Computed properties of Ta2HfSnS4 (P-6m2)

Ta2HfSnS4 was derived from TaSnS2 (P63/mmc) by making a 2 + 2 superlattice of Sn and Pb (0001) planes, then replacing Pb by Hf.

How was it computed?
We optimised the atoms and lattice with plane-wave PBEsol in VASP, keeping the symmetry. For comparison we relaxed it with the machine-learned potential PET-MAD-S 1.6.

Computing times, on virtual CPUs of a shared server
Method | k-points | One run
PBEsol (VASP) | 12×12×1 | 2.3 min on 4 CPUs
PET-MAD-S 1.6 | n/a | under 1 s on 1 CPU
One run is the wall time to compute the 16-atom cell from scratch, at fixed geometry with those k-points, plus any analysis of its bands, orbitals and charges, which differs between methods.

A machine-learned potential finds that this structure, once disturbed, distorts and gains at least 158 meV per atom. The density of states is a broadened average over interpolated bands, and can be 20% or more from the value at the Fermi level itself. The formation energy's elemental references include the S8 molecule.

Where are the atoms?
data_Ta2HfSnS4
_symmetry_space_group_name_H-M 'P-6m2'
_symmetry_Int_Tables_number 187
_cell_length_a 3.256
_cell_length_b 3.256
_cell_length_c 33.975
_cell_angle_alpha 90
_cell_angle_beta 90
_cell_angle_gamma 120
loop_
_atom_site_label
_atom_site_fract_x
_atom_site_fract_y
_atom_site_fract_z
S1 0 0 0.0468
S2 0 0 0.4538
S3 0 0 0.2886
S4 0 0 0.1956
Hf1 0 0 0.1216
Sn1 0 0 0.3721
Ta1 0.3333 0.6667 0.2425
Ta2 0.6667 0.3333 0
Ta3 0.6667 0.3333 0.5

What is known of its stability?
At 0 K, PET-MAD-S 1.6 finds it unstable, with imaginary vibration in a supercell of 64 atoms (down to 72i cm⁻¹).

What does the calculation predict?
Property | Method and value
Formation energy (eV/atom) | PBEsol gives −0.900, PET-MAD-S 1.6 gives −0.935
Volume per atom (Å³) | PBEsol gives 19.50, PET-MAD-S 1.6 gives 20.14
Density of states within 0.4 eV of E_F (states/eV per atom) | PBEsol gives 0.49

It has no band gap in PBEsol, and the states at the Fermi level are mainly Hf d and Ta d.